GdFeB4 (Pbam)

The starting structure is Materials Project mp-866656.

VASP relaxed the atoms and the lattice in PBE+U, with PBE PAW potentials (B, Fe_pv, Gd), a 520 eV cutoff, Gaussian smearing of 0.1 eV, U = 6 eV on Gd f and 5×2×8 k-points along the computed cell's own vectors. The spins are collinear and spin–orbit coupling is left out, so no moment has an orbital part. An atom's moment is the part within a sphere round it, so the atoms' moments needn't add up to the cell's. In a test, a search of spin orders like the one below ended with antiparallel spins for three in four known antiferromagnets, and with parallel ones for seven in eight ferromagnets.

Computing times, on virtual CPUs of a shared Intel Xeon server
Method | k-points | Work | Runs | Total CPU time
PBE+U (VASP) | 5×2×8 | 1 cell of 24 atoms, relaxed | 4 | 13 h
A total includes any relaxation, mostly from another method's geometry, and further runs for band edges, spin states, other properties or references, whose cells and meshes can differ.

The PBE+U formation energy is against the pure elements, each relaxed by the same method, and has no fitted corrections. In a test on known compounds, such values lay typically 0.05 eV per atom from measured enthalpies, and over 0.18 in one case of ten. It doesn't show whether the crystal is stable against other compounds.

The crystal is orthorhombic (Pbam). Its 24-atom cell in fractional coordinates:
a, b, c = 5.929, 11.475, 3.411 Å; α, β, γ = 90°, 90°, 90°
B 0.8595 0.9679 0
B 0.1405 0.0321 0
B 0.3595 0.5321 0
B 0.6405 0.4679 0
B 0.9759 0.6892 0
B 0.0241 0.3108 0
B 0.4759 0.8108 0
B 0.5241 0.1892 0
B 0.78 0.8172 0
B 0.22 0.1828 0
B 0.28 0.6828 0
B 0.72 0.3172 0
B 0.8893 0.5455 0
B 0.1107 0.4545 0
B 0.3893 0.9545 0
B 0.6107 0.0455 0
Fe 0.6321 0.9121 0.5
Fe 0.3679 0.0879 0.5
Fe 0.1321 0.5879 0.5
Fe 0.8679 0.4121 0.5
Gd 0.626 0.6506 0.5
Gd 0.374 0.3494 0.5
Gd 0.126 0.8494 0.5
Gd 0.874 0.1506 0.5

Spin moments in μB, in the same order of atoms:
PBE+U: −0.02 −0.02 −0.02 −0.02 −0.02 −0.02 −0.02 −0.02 −0.02 −0.02 −0.02 −0.02 −0.01 −0.01 −0.01 −0.01 −0.14 −0.14 −0.14 −0.14 6.87 6.87 6.87 6.87

Property | Method and value
Net spin moment of the 24-atom cell | PBE+U gives 27.69 μB
Formation energy | PBE+U gives −0.550 eV/atom
Volume | PBE+U gives 9.67 Å³ per atom

In PBE+U the state given has parallel spins, and no gap or one of under 0.1 eV. Its spins started with sizes of 3 μB on Fe and 7 μB on Gd. The crystal was first relaxed from a start with the spin of Gd opposed to those of the 3d metals, and two other patterns of signs were then tried at that geometry. The first state is the one given. The nearest other had antiparallel spins that cancel, and lay 2 meV per atom of Gd above it. So small a difference leaves the true order open. The relaxation kept the symmetry of the atoms and their starting spins. Any distortions of under 0.02 Å were then averaged out.